Relaxed structures: TaZrCu

Films of TaZrCu with (100) faces were cut to different thicknesses. Each has the bulk's composition, and bare surfaces. The in-plane lattice was held at the bulk's, and all atoms relaxed.

The (100) surface of TaZrCu (I4mm), 4.3 Å film, relaxed in PBEsol:
9
Lattice="12.2289 0 0 0 2.8804 0 0 0 15.8785" pbc="T T F"
Zr 2.081 1.44 6.547
Cu 5.949 1.44 6.583
Ta 10.3 1.44 6.699
Cu 0.046 0 7.939
Ta 4.211 0 7.939
Zr 8 0 7.939
Ta 10.3 1.44 9.179
Zr 2.081 1.44 9.332
Cu 5.949 1.44 9.296

The (100) surface of TaZrCu (I4mm), 5.8 Å film, relaxed in PBEsol:
12
Lattice="12.2289 0 0 0 2.8804 0 0 0 17.3177" pbc="T T F"
Cu 5.678 1.44 6.387
Zr 1.723 1.44 6.735
Ta 10.804 1.44 6.92
Zr 8.265 0 7.314
Ta 3.945 0 7.857
Cu 0.157 0 8.563
Cu 6.271 1.44 8.755
Ta 10.06 1.44 9.46
Zr 2.151 1.44 10.004
Ta 4.69 0 10.398
Zr 7.837 0 10.583
Cu 11.792 0 10.931

The (100) surface of TaZrCu (I4mm), 7.2 Å film, relaxed in PBEsol:
15
Lattice="12.2289 0 0 0 2.8804 0 0 0 18.757" pbc="T T F"
Zr 2.292 1.44 6.461
Cu 5.866 1.44 6.594
Ta 10.233 1.44 6.751
Cu 0.052 0 7.596
Zr 8.008 0 7.844
Ta 4.185 0 7.992
Zr 1.691 1.44 9.378
Cu 6.074 1.44 9.378
Ta 10.453 1.44 9.378
Ta 4.185 0 10.765
Zr 8.008 0 10.913
Cu 0.052 0 11.161
Ta 10.233 1.44 12.006
Cu 5.866 1.44 12.163
Zr 2.292 1.44 12.296

The (100) surface of TaZrCu (I4mm), 8.6 Å film, relaxed in PBEsol:
18
Lattice="12.2289 0 0 0 2.8804 0 0 0 20.1962" pbc="T T F"
Cu 5.77 1.44 6.456
Zr 2.256 1.44 6.594
Ta 10.292 1.44 6.76
Zr 7.968 0 7.681
Cu 0.039 0 7.9
Ta 4.263 0 8.011
Cu 6.079 1.44 9.397
Ta 10.343 1.44 9.37
Zr 1.907 1.44 9.478
Zr 8.021 0 10.718
Ta 4.228 0 10.827
Cu 12.193 0 10.799
Ta 10.377 1.44 12.185
Cu 6.153 1.44 12.296
Zr 1.854 1.44 12.515
Ta 4.177 0 13.437
Zr 8.37 0 13.602
Cu 11.885 0 13.74
